CsMn2Ta3O10 (P4/mmm)

The starting structure is that of RbCa2Ta3O10 (P4/mmm), with Ca replaced by Mn, and Rb replaced by Cs.

VASP relaxed the atoms and the lattice in PBE+U, with PBE PAW potentials (O, Mn_pv, Cs_sv, Ta_pv), a 520 eV cutoff, Gaussian smearing of 0.05 eV, U = 3.9 eV on Mn d and 6×6×2 k-points along the computed cell's own vectors. r2SCAN was run once at that geometry, with no U, from the same starting spins. The spins are collinear and spin–orbit coupling is left out, so no moment has an orbital part. An atom's moment is the part within a sphere round it, so the atoms' moments needn't add up to the cell's. In a test, such moments on V to Ni lay typically 0.2 to 0.4 μB from measured ordered moments. In a test, a search of spin orders like the one below ended with antiparallel spins for three in four known antiferromagnets, and with parallel ones for seven in eight ferromagnets.

Computing times, on virtual CPUs of a shared Intel Xeon server
Method | k-points | Work | Runs | Total CPU time
PBE+U (VASP) | 6×6×2 | 1 cell of 16 atoms, relaxed | 3 | 23 min
r2SCAN (VASP) | 6×6×2 | 1 cell of 16 atoms, fixed geometry | 1 | 23 min
A total includes any relaxation, mostly from another method's geometry, and further runs for band edges, spin states, other properties or references, whose cells and meshes can differ.

A machine-learned potential finds that the relaxed structure, once disturbed, distorts and gains about 76 meV per atom or more. The PBE+U formation energy is against the pure elements, each relaxed by the same method but with no U on Mn. It includes the fitted corrections of Wang et al. (2021) that the Materials Project uses: −0.687 eV for each O and −1.668 eV for each Mn. In a test on known compounds, such values lay typically 0.05 eV per atom from measured enthalpies, and over 0.18 in one case of ten. It doesn't show whether the crystal is stable against other compounds.

The crystal is tetragonal, P4/mmm (No. 123), with a = 3.940 Å, c = 15.388 Å. These and the sites are of the conventional cell, and the computed one has 16 atoms.

Element | Site | Position | Spin moment in PBE+U (μB) | Spin moment in r2SCAN (μB)
O | 2g | 0, 0, 0.3889 | 0.00 | 0.00
O | 4i | 0, 1/2, 0.2455 | 0.03 | 0.05
O | 2f | 0, 1/2, 0 | 0.01 | 0.02
O | 2g | 0, 0, 0.1282 | 0.02 | 0.04
Mn | 2h | 1/2, 1/2, 0.1549 | 4.68 | 4.62
Cs | 1d | 1/2, 1/2, 1/2 | 0.00 | 0.00
Ta | 1a | 0, 0, 0 | 0.00 | 0.00
Ta | 2g | 0, 0, 0.2716 | 0.00 | 0.00

Property | Method and value
Net spin moment of the 16-atom cell | PBE+U gives 10.00 μB, r2SCAN gives 10.00 μB
Formation energy | PBE+U gives −2.801 eV/atom
Volume | PBE+U gives 14.93 Å³ per atom

In PBE+U the state given has parallel spins, and a gap at the computed k-points. Its spins started with sizes of 5 μB on Mn. The crystal was first relaxed from a start with parallel spins, and one other pattern of signs was then tried at that geometry. The first state is the one given. The other had antiparallel spins that cancel, and lay within 1 meV per atom of Mn of it, above or below. So small a difference leaves the true order open. The relaxation kept the symmetry of the atoms and their starting spins. Any distortions of under 0.02 Å were then averaged out.